Computed properties of Co2Ag3 (R-3m)

Co2Ag3 was modelled from Co2Cu3 (R-3m; itself made from Cu by substitution) by replacing Cu by Ag.

The DFT code relaxed the cell in PBE, with the DFT code's soft PAW datasets, plane waves to 420 eV, Gaussian smearing of 0.1 eV. A copy was also relaxed with the machine-learned potential MACE-MPA-0.

Computing times, on virtual CPUs of a shared Intel Xeon (Granite Rapids) server
Method | k-points | One run
PBE | 16×16×16 | 2.4 min on 6 CPUs
MACE-MPA-0 | n/a | under 1 s on 1 CPU
One run is the wall time to compute the 5-atom cell from scratch, at fixed geometry with those k-points, plus any analysis of its bands, orbitals and charges, which differs between methods.

A machine-learned potential finds that this structure, once disturbed, distorts and gains at least 10 meV per atom. The density of states is a broadened average over interpolated bands, and can be 20% or more from the value at the Fermi level itself. Bulk Co2Ag3 was computed with parallel spins. At its relaxed geometry under PBE, the lower of two antiparallel starts ends within 15 meV per magnetic atom, so the true order is left open.

Formation energy (eV/atom): PBE gives 0.377, MACE-MPA-0 gives 0.383
Spin moment per atom (μB): PBE gives 0.68
Volume per atom (Å³): PBE gives 15.22, MACE-MPA-0 gives 15.33
Bulk modulus (GPa): MACE-MPA-0 gives 117
Density of states at E_F (states/eV per atom): PBE gives 0.91

It has no band gap in PBE, and the states at the Fermi level are mainly Co d.

At 0 K, MACE-MPA-0 finds it unstable, with imaginary vibration in a supercell of 80 atoms (down to 77i cm⁻¹). In PBE it is unstable against its elements.

The crystal is trigonal (R-3m). Its primitive cell in POSCAR format:
Co2Ag3
1.0
-2.7571 0 0
1.3785 -2.3877 0
1.3785 0.7959 11.5637
Co Ag
2 3
Direct
0.203 0.6015 0.8044
0.797 0.3985 0.1956
0 0 0
0.4064 0.2032 0.6096
0.5936 0.7968 0.3904